Crystal record: LiCa2V3O9 (C2)

The starting structure is that of NaSr2Ta3O9 (P-3m1), with Ta replaced by V, Sr replaced by Ca, and Na replaced by Li.

VASP relaxed the atoms and the lattice in PBE+U, with PBE PAW potentials (Li_sv, O, Ca_pv, V_pv), a 520 eV cutoff, Gaussian smearing of 0.05 eV, U = 3.25 eV on V d and 5×5×4 k-points along the computed cell's own vectors. r2SCAN was run once at that geometry, with no U, from the same starting spins. The spins are collinear and spin–orbit coupling is left out, so no moment has an orbital part. An atom's moment is the part within a sphere round it, so the atoms' moments needn't add up to the cell's. In a test, such moments on V to Ni lay typically 0.2 to 0.4 μB from measured ordered moments. In a test, a search of spin orders like the one below ended with antiparallel spins for three in four known antiferromagnets, and with parallel ones for seven in eight ferromagnets.

Computing times, on virtual CPUs of a shared server
Method | k-points | Work | Runs | Total CPU time
PBE+U (VASP) | 5×5×4 | 1 cell of 15 atoms, relaxed | 42 | 17 h
r2SCAN (VASP) | 5×5×4 | 1 cell of 15 atoms, fixed geometry | 1 | 53 min
A total includes any relaxation, mostly from another method's geometry, and further runs for band edges, spin states, other properties or references, whose cells and meshes can differ.

The PBE+U formation energy is against the pure elements, each relaxed by the same method but with no U on V. It includes the fitted corrections of Wang et al. (2021) that the Materials Project uses: −0.687 eV for each O and −1.700 eV for each V. In a test on known compounds, such values lay typically 0.05 eV per atom from measured enthalpies, and over 0.18 in one case of ten. It doesn't show whether the crystal is stable against other compounds.

The crystal is monoclinic, C2 (No. 5), with a = 9.211 Å, b = 5.439 Å, c = 6.610 Å, β = 90.1°. These and the sites are of the conventional cell, and the computed one has 15 atoms.

Element | Site | Position | Spin moment in PBE+U (μB) | Spin moment in r2SCAN (μB)
Li | 2a | 0, 0.9719, 0 | 0.00 | 0.00
O | 4c | 0.3706, 0.2377, 0.3560 | −0.04 | −0.05
O | 4c | 0.2866, 0.7158, 0.0198 | −0.02 | −0.03
O | 4c | 0.1130, 0.2565, 0.6164 | −0.01 | −0.01
O | 4c | 0.1186, 0.9641, 0.2871 | −0.01 | −0.01
O | 2a | 0, 0.5700, 0 | 0.02 | 0.02
Ca | 4c | 0.1606, 0.5306, 0.3143 | 0.00 | 0.00
V | 2b | 0, 0.0343, 1/2 | 0.06 | 0.14
V | 4c | 0.3210, 0.0163, 0.1618 | 1.00 | 0.95

Net spin moment of the 15-atom cell: PBE+U gives 2.00 μB, r2SCAN gives 2.00 μB
Formation energy: PBE+U gives −2.707 eV/atom
Volume: PBE+U gives 11.04 Å³ per atom

In PBE+U the state given has parallel spins, and a gap at the computed k-points. Its spins started with sizes of 3 μB on V. The crystal was first relaxed from a start with parallel spins, and two other patterns of signs were then tried at that geometry. The first state was taken further. The nearest other had parallel spins, with a net moment of 0.95 μB for this cell, and lay 56 meV per atom of V above it. An order that wasn't tried may lie lower. While the symmetry was kept, the lowest of these states had partly filled d levels and no gap. So it was relaxed again with no symmetry, which lets the d orbitals fill otherwise. That lowered it by 52 meV per atom, and gave the structure and values here. The orders weren't compared again. Any distortions of under 0.02 Å were then averaged out. The crystal started in the space group P-3m1 and ended in C2. That change may belong to this one state at 0 K, and need not be seen in a sample.